Relaxed structures: K2SiF6

Hydrostatic pressure was applied to K2SiF6. The atoms and the lattice relaxed at each pressure.

K2SiF6 (Fm-3m), relaxed in PBEsol (Quantum ESPRESSO):
{"group": "Fm-3m", "cell": {"a": 8.072}, "sites": [["F", "24e", 0, 0, 0.2113], ["K", "8c", 0.25, 0.25, 0.25], ["Si", "4a", 0, 0, 0]]}

K2SiF6 (Fm-3m), relaxed in optB86b-vdW (VASP):
{"group": "Fm-3m", "cell": {"a": 8.021}, "sites": [["F", "24e", 0, 0, 0.214], ["K", "8c", 0.25, 0.25, 0.25], ["Si", "4a", 0, 0, 0]]}

K2SiF6 (Fm-3m), relaxed in LDA (SIESTA):
{"group": "Fm-3m", "cell": {"a": 7.657}, "sites": [["F", "24e", 0, 0, 0.2217], ["K", "8c", 0.25, 0.25, 0.25], ["Si", "4a", 0, 0, 0]]}

K2SiF6 (Fm-3m), at 3 GPa, relaxed in PBEsol (Quantum ESPRESSO):
{"group": "Fm-3m", "cell": {"a": 7.799}, "sites": [["F", "24e", 0, 0, 0.2181], ["K", "8c", 0.25, 0.25, 0.25], ["Si", "4a", 0, 0, 0]]}

K2SiF6 (Fm-3m), at 3 GPa, relaxed in LDA (SIESTA):
{"group": "Fm-3m", "cell": {"a": 7.514}, "sites": [["F", "24e", 0, 0, 0.2255], ["K", "8c", 0.25, 0.25, 0.25], ["Si", "4a", 0, 0, 0]]}

K2SiF6 (Fm-3m), at 6 GPa, relaxed in PBEsol (Quantum ESPRESSO):
{"group": "Fm-3m", "cell": {"a": 7.626}, "sites": [["F", "24e", 0, 0, 0.2225], ["K", "8c", 0.25, 0.25, 0.25], ["Si", "4a", 0, 0, 0]]}

K2SiF6 (Fm-3m), at 6 GPa, relaxed in LDA (SIESTA):
{"group": "Fm-3m", "cell": {"a": 7.401}, "sites": [["F", "24e", 0, 0, 0.2284], ["K", "8c", 0.25, 0.25, 0.25], ["Si", "4a", 0, 0, 0]]}

K2SiF6 (Fm-3m), at 9 GPa, relaxed in PBEsol (Quantum ESPRESSO):
{"group": "Fm-3m", "cell": {"a": 7.499}, "sites": [["F", "24e", 0, 0, 0.2258], ["K", "8c", 0.25, 0.25, 0.25], ["Si", "4a", 0, 0, 0]]}

K2SiF6 (Fm-3m), at 9 GPa, relaxed in LDA (SIESTA):
{"group": "Fm-3m", "cell": {"a": 7.314}, "sites": [["F", "24e", 0, 0, 0.2307], ["K", "8c", 0.25, 0.25, 0.25], ["Si", "4a", 0, 0, 0]]}

K2SiF6 (Fm-3m), at 12 GPa, relaxed in PBEsol (Quantum ESPRESSO):
{"group": "Fm-3m", "cell": {"a": 7.4}, "sites": [["F", "24e", 0, 0, 0.2284], ["K", "8c", 0.25, 0.25, 0.25], ["Si", "4a", 0, 0, 0]]}

K2SiF6 (Fm-3m), at 12 GPa, relaxed in optB86b-vdW (VASP):
{"group": "Fm-3m", "cell": {"a": 7.421}, "sites": [["F", "24e", 0, 0, 0.2292], ["K", "8c", 0.25, 0.25, 0.25], ["Si", "4a", 0, 0, 0]]}

K2SiF6 (Fm-3m), at 12 GPa, relaxed in LDA (SIESTA):
{"group": "Fm-3m", "cell": {"a": 7.239}, "sites": [["F", "24e", 0, 0, 0.2327], ["K", "8c", 0.25, 0.25, 0.25], ["Si", "4a", 0, 0, 0]]}
